Relaxed structures: FeNiB

In FeNiB, every Ni atom was replaced by Co, Pd or Pt. Each began in the structure of FeNiB, and the atoms and the lattice relaxed within its symmetry.

FePdB (Cm), held on the lattice of FeNiB, spin-polarized, relaxed in PBE (VASP):
{"group": "Cm", "cell": {"a": 7.176, "b": 4.23, "c": 7.084, "beta": 90.23}, "sites": [["B", "4b", 0.4944, 0.2717, 0.5038], ["B", "4b", 0.4982, 0.2755, 0.991], ["Fe", "2a", 0.2485, 0.5, 0.4133], ["Fe", "2a", 0.2492, 0.5, 0.0759], ["Fe", "2a", 0.2537, 0, 0.9289], ["Fe", "2a", 0.4147, 0.5, 0.7506], ["Pd", "2a", 0.0869, 0, 0.2488], ["Pd", "2a", 0.0872, 0.5, 0.7537], ["Pd", "2a", 0.2522, 0, 0.5928], ["Pd", "2a", 0.4225, 0, 0.2465]]}
